Relaxed structures: Ta2TiC3

In Ta2TiC3, one C atom in 12 (next to 3 Ta and 3 Ti) was replaced by B, N or P. All runs used one cell of 24 atoms, in which the atoms and the lattice relaxed.

B substituting for C (next to 3 Ta and 3 Ti) in Ta2TiC3 (P-3m1), 1 in 12, relaxed in PBEsol (Quantum ESPRESSO):
{"group": "P3m1", "cell": {"a": 6.239, "c": 7.614}, "sites": [["B", "1a", 0, 0, 0.8402], ["C", "1b", "1/3", "2/3", 0.1637], ["C", "1c", "2/3", "1/3", 0.4991], ["C", "3d", 0.0002, 0.5001, 0.8368], ["C", "3d", 0.1668, 0.3336, 0.4993], ["C", "3d", 0.3337, 0.1668, 0.1631], ["Ta", "1a", 0, 0, 0.3276], ["Ta", "1b", "1/3", "2/3", 0.6717], ["Ta", "3d", 0.335, 0.1675, 0.67], ["Ta", "3d", 0.5001, 0.0002, 0.3284], ["Ti", "1c", "2/3", "1/3", 0.9993], ["Ti", "3d", 0.1696, 0.3391, 0.0019]]}

N substituting for C (next to 3 Ta and 3 Ti) in Ta2TiC3 (P-3m1), 1 in 12, relaxed in PBEsol (Quantum ESPRESSO):
{"group": "P3m1", "cell": {"a": 6.216, "c": 7.58}, "sites": [["C", "1b", "1/3", "2/3", 0.1617], ["C", "1c", "2/3", "1/3", 0.5004], ["C", "3d", 0.1664, 0.3328, 0.5007], ["C", "3d", 0.3325, 0.1663, 0.1617], ["C", "3d", 0.5001, 0.0001, 0.8379], ["N", "1a", 0, 0, 0.8358], ["Ta", "1a", 0, 0, 0.3289], ["Ta", "1b", "1/3", "2/3", 0.6715], ["Ta", "3d", 0.3365, 0.1683, 0.6699], ["Ta", "3d", 0.5002, 0.0004, 0.3296], ["Ti", "1c", "2/3", "1/3", 0.9999], ["Ti", "3d", 0.1675, 0.3349, 0.0008]]}

P substituting for C (next to 3 Ta and 3 Ti) in Ta2TiC3 (P-3m1), 1 in 12, relaxed in PBEsol (Quantum ESPRESSO):
{"group": "P3m1", "cell": {"a": 6.303, "c": 7.676}, "sites": [["C", "1b", "1/3", "2/3", 0.1703], ["C", "1c", "2/3", "1/3", 0.4915], ["C", "3d", 0.0006, 0.5003, 0.8358], ["C", "3d", 0.1665, 0.333, 0.4989], ["C", "3d", 0.3331, 0.1666, 0.1633], ["P", "1a", 0, 0, 0.8472], ["Ta", "1a", 0, 0, 0.3282], ["Ta", "1b", "1/3", "2/3", 0.6702], ["Ta", "3d", 0.351, 0.1755, 0.6585], ["Ta", "3d", 0.501, 0.002, 0.3306], ["Ti", "1c", "2/3", "1/3", 0.999], ["Ti", "3d", 0.1785, 0.3569, 0.0108]]}
